Relaxed structures: In5Al

Films of In5Al were cut with (010) or (100) faces. Each has the bulk's composition, and bare surfaces. Indices refer to the conventional cell of the ordered crystal (Cmmm). On the tetragonal axes of the simpler crystal in which Al and In aren't told apart, (010) is of the type {110} and (100) is of the type {001}. The in-plane lattice was held at the bulk's, and all atoms relaxed.

The (010) surface of In5Al (Cmmm), 13.2 Å film, relaxed in r2SCAN:
12
Lattice="4.3876 0 0 0 5.0961 0 0 0 24.0112" pbc="T T F"
In 2.194 2.548 6.427
In 0 0 6.582
Al 2.194 0 8.707
In 0 2.548 8.686
In 0 0 10.761
In 2.194 2.548 10.879
In 2.194 0 13.132
In 0 2.548 13.25
In 0 0 15.325
Al 2.194 2.548 15.304
In 0 2.548 17.429
In 2.194 0 17.584

The (010) surface of In5Al (Cmmm), 13.2 Å film, relaxed in PBEsol:
12
Lattice="4.3592 0 0 0 5.0449 0 0 0 24.0112" pbc="T T F"
In 2.18 2.522 6.475
In 0 0 6.601
Al 2.18 0 8.727
In 0 2.522 8.712
In 0 0 10.786
In 2.18 2.522 10.891
In 2.18 0 13.12
In 0 2.522 13.225
In 0 0 15.3
Al 2.18 2.522 15.285
In 0 2.522 17.41
In 2.18 0 17.536

The (100) surface of In5Al (Cmmm), 10.1 Å film, relaxed in r2SCAN:
24
Lattice="13.3054 0 0 0 4.3876 0 0 0 20.5674" pbc="T T F"
In 2.002 0 6.461
In 11.304 0 6.461
In 4.379 2.194 6.479
In 8.926 2.194 6.479
In 6.653 0 6.554
Al 0 2.194 6.983
In 4.503 0 8.978
In 8.802 0 8.978
Al 6.653 2.194 8.98
In 2.236 2.194 9.074
In 11.069 2.194 9.074
In 0 0 9.23
In 6.653 0 11.337
In 4.416 2.194 11.493
In 8.889 2.194 11.493
In 2.15 0 11.589
In 11.156 0 11.589
Al 0 2.194 11.588
Al 6.653 2.194 13.584
In 0 0 14.014
In 4.651 0 14.106
In 8.655 0 14.106
In 2.274 2.194 14.088
In 11.032 2.194 14.088

The (100) surface of In5Al (Cmmm), 10.1 Å film, relaxed in PBEsol:
24
Lattice="13.2017 0 0 0 4.3592 0 0 0 20.5674" pbc="T T F"
In 2.015 0 6.508
In 11.186 0 6.508
In 4.344 2.18 6.526
In 8.858 2.18 6.526
In 6.601 0 6.579
Al 0 2.18 6.943
In 4.46 0 8.995
In 8.742 0 8.995
Al 6.601 2.18 8.995
In 2.213 2.18 9.075
In 10.989 2.18 9.075
In 0 0 9.203
In 6.601 0 11.364
In 4.388 2.18 11.492
In 8.814 2.18 11.492
In 2.141 0 11.573
In 11.061 0 11.573
Al 0 2.18 11.572
Al 6.601 2.18 13.625
In 0 0 13.988
In 2.257 2.18 14.042
In 10.945 2.18 14.042
In 4.585 0 14.059
In 8.616 0 14.059

The (100) surface of In5Al (Cmmm), 10.1 Å film, relaxed in r2SCAN+SOC:
24
Lattice="13.2969 0 0 0 4.3862 0 0 0 20.5674" pbc="T T F"
In 1.997 0 6.468
In 11.3 0 6.468
In 4.376 2.193 6.485
In 8.921 2.193 6.485
In 6.648 0 6.557
Al 0 2.193 6.99
In 4.5 0 8.977
In 8.797 0 8.977
Al 6.648 2.193 8.983
In 2.236 2.193 9.078
In 11.061 2.193 9.078
In 0 0 9.235
In 6.648 0 11.332
In 4.413 2.193 11.49
In 8.884 2.193 11.49
In 2.148 0 11.591
In 11.149 0 11.591
Al 0 2.193 11.584
Al 6.648 2.193 13.578
In 0 0 14.01
In 4.651 0 14.1
In 8.646 0 14.1
In 2.272 2.193 14.083
In 11.025 2.193 14.083
